Relaxed structures: InS

The crystal structure of InS at 1.5 GPa was changed from C2/m to P-6m2, zinc blende or wurtzite. The composition was held, and the atoms and the lattice relaxed at 1.5 GPa within each structure's symmetry.

InS (P-6m2), at 1.5 GPa, relaxed in PBE+D3(BJ) (GPAW):
{"group": "P-6m2", "cell": {"a": 3.834, "c": 15.628}, "sites": [["In", "2g", 0, 0, 0.4116], ["In", "2h", "1/3", "2/3", 0.0884], ["S", "2h", "1/3", "2/3", 0.3354], ["S", "2i", "2/3", "1/3", 0.1647]]}

InS (P-6m2), at 1.5 GPa, relaxed in LDA (VASP):
{"group": "P-6m2", "cell": {"a": 3.791, "c": 15.408}, "sites": [["In", "2g", 0, 0, 0.4115], ["In", "2h", "1/3", "2/3", 0.0885], ["S", "2h", "1/3", "2/3", 0.3347], ["S", "2i", "2/3", "1/3", 0.1654]]}

InS (F-43m), at 1.5 GPa, relaxed in PBE+D3(BJ) (GPAW):
{"group": "F-43m", "cell": {"a": 6.15}, "sites": [["In", "4a", 0, 0, 0], ["S", "4d", 0.25, 0.25, 0.75]]}

InS (F-43m), at 1.5 GPa, relaxed in LDA (VASP):
{"group": "F-43m", "cell": {"a": 6.074}, "sites": [["In", "4a", 0, 0, 0], ["S", "4d", 0.25, 0.25, 0.75]]}

InS (P63/mmc), at 1.5 GPa, relaxed in PBE+D3(BJ) (GPAW):
{"group": "P6_3/mmc", "cell": {"a": 4.692, "c": 5.463}, "sites": [["In", "2d", "1/3", "2/3", 0.75], ["S", "2c", "1/3", "2/3", 0.25]]}

InS (P63/mmc), at 1.5 GPa, relaxed in LDA (VASP):
{"group": "P6_3/mmc", "cell": {"a": 4.634, "c": 5.392}, "sites": [["In", "2d", "1/3", "2/3", 0.75], ["S", "2c", "1/3", "2/3", 0.25]]}
